Relaxed structures: Ba2BiNbO6

In Ba2BiNbO6, every Ba atom was replaced by Ca or Sr. Each began in the structure of Ba2BiNbO6, and the atoms and the lattice relaxed within its symmetry.

Ca2BiNbO6 (R-3), relaxed in PBEsol:
{"group": "R-3", "cell": {"a": 5.845, "c": 14.117}, "sites": [["Bi", "3a", 0, 0, 0], ["Ca", "6c", 0, 0, 0.2778], ["Nb", "3b", 0, 0, 0.5], ["O", "18f", 0.0276, 0.741, 0.5843]]}

Sr2BiNbO6 (R-3), relaxed in PBEsol:
{"group": "R-3", "cell": {"a": 5.985, "c": 14.151}, "sites": [["Bi", "3a", 0, 0, 0], ["Nb", "3b", 0, 0, 0.5], ["O", "18f", 0.0383, 0.6099, 0.2483], ["Sr", "6c", 0, 0, 0.2611]]}

Sr2BiNbO6 (R-3), held on the lattice of Ba2BiNbO6, relaxed in r2SCAN:
{"group": "R-3", "cell": {"a": 6.095, "c": 14.709}, "sites": [["Bi", "3a", 0, 0, 0], ["Nb", "3b", 0, 0, 0.5], ["O", "18f", 0.0395, 0.6043, 0.2475], ["Sr", "6c", 0, 0, 0.2639]]}

Sr2BiNbO6 (R-3), held on the lattice of Ba2BiNbO6, relaxed in PBEsol:
{"group": "R-3", "cell": {"a": 6.07, "c": 14.573}, "sites": [["Bi", "3a", 0, 0, 0], ["Nb", "3b", 0, 0, 0.5], ["O", "18f", 0.0409, 0.6082, 0.2482], ["Sr", "6c", 0, 0, 0.266]]}
